Relaxed structures: NaLaNi2O4

Films of NaLaNi2O4 with (010) faces were cut to different thicknesses. Each has the bulk's composition, and bare surfaces. Indices refer to the conventional cell of the ordered crystal (Amm2). The in-plane lattice was held at the bulk's, and all atoms relaxed.

The (010) surface of NaLaNi2O4 (Amm2), 3.6 Å film, spin-polarized, relaxed in PBE:
16
Lattice="15.7801 0 0 0 3.7518 0 0 0 14.8179" pbc="T T F"
Na 2.18 0 4.808
O 2.768 1.876 5.849
O 5.729 0 5.856
O 0.708 0 6.508
Ni 1.02 1.876 6.575
La 4.834 1.876 6.676
Ni 7.178 0 7.124
O 15.034 1.876 7.279
O 7.144 1.876 7.539
Ni 15.068 0 7.694
La 12.724 1.876 8.142
Ni 8.91 1.876 8.243
O 8.598 0 8.31
O 13.619 0 8.962
O 10.658 1.876 8.969
Na 10.07 0 10.01

The (010) surface of NaLaNi2O4 (Amm2), 7.3 Å film, spin-polarized, relaxed in PBE:
32
Lattice="15.7801 0 0 0 3.7518 0 0 0 18.4536" pbc="T T F"
O 8.746 0 6.35
Ni 8.997 1.876 6.367
O 10.833 1.876 6.442
Ni 6.898 0 6.466
O 7.12 1.876 6.481
La 12.867 1.876 6.58
Na 2.79 0 6.869
O 5.054 0 6.893
O 12.858 0 7.998
Ni 14.79 0 7.993
O 0.856 0 8.072
La 5.231 1.876 8.227
O 14.881 1.876 8.237
Na 10.312 0 8.293
Ni 1.075 1.876 8.262
O 2.932 1.876 8.342
O 10.822 1.876 10.112
Na 2.422 0 10.161
O 6.991 1.876 10.216
Ni 8.965 1.876 10.192
La 13.121 1.876 10.227
O 8.746 0 10.382
O 4.968 0 10.455
Ni 6.9 0 10.461
Na 10.68 0 11.584
O 12.944 0 11.561
La 4.977 1.876 11.874
Ni 14.788 0 11.988
O 2.942 1.876 12.012
O 15.01 1.876 11.972
O 0.856 0 12.104
Ni 1.107 1.876 12.087

The (010) surface of NaLaNi2O4 (Amm2), 9.1 Å film, spin-polarized, relaxed in PBE:
40
Lattice="15.7801 0 0 0 3.7518 0 0 0 20.2715" pbc="T T F"
O 8.734 0 6.336
Ni 6.882 0 6.442
Ni 8.994 1.876 6.366
O 7.125 1.876 6.456
O 10.849 1.876 6.485
La 12.876 1.876 6.619
Na 2.795 0 6.82
O 5.061 0 6.843
O 0.817 0 7.952
Ni 14.762 0 8.043
Na 10.32 0 8.246
O 12.827 0 8.171
Ni 1.027 1.876 8.249
O 2.862 1.876 8.28
La 5.18 1.876 8.262
O 14.808 1.876 8.255
Na 2.583 0 10.136
O 5.088 0 10.136
Ni 6.976 0 10.136
O 8.841 0 10.136
O 7.163 1.876 10.136
Ni 9.079 1.876 10.136
O 10.946 1.876 10.136
La 13.089 1.876 10.136
Na 10.32 0 12.025
Ni 1.027 1.876 12.022
O 2.862 1.876 11.992
La 5.18 1.876 12.01
O 14.808 1.876 12.016
O 12.827 0 12.101
Ni 14.762 0 12.229
O 0.817 0 12.32
O 5.061 0 13.428
Na 2.795 0 13.452
La 12.876 1.876 13.653
Ni 6.882 0 13.829
O 7.125 1.876 13.816
O 10.849 1.876 13.787
O 8.734 0 13.936
Ni 8.994 1.876 13.906
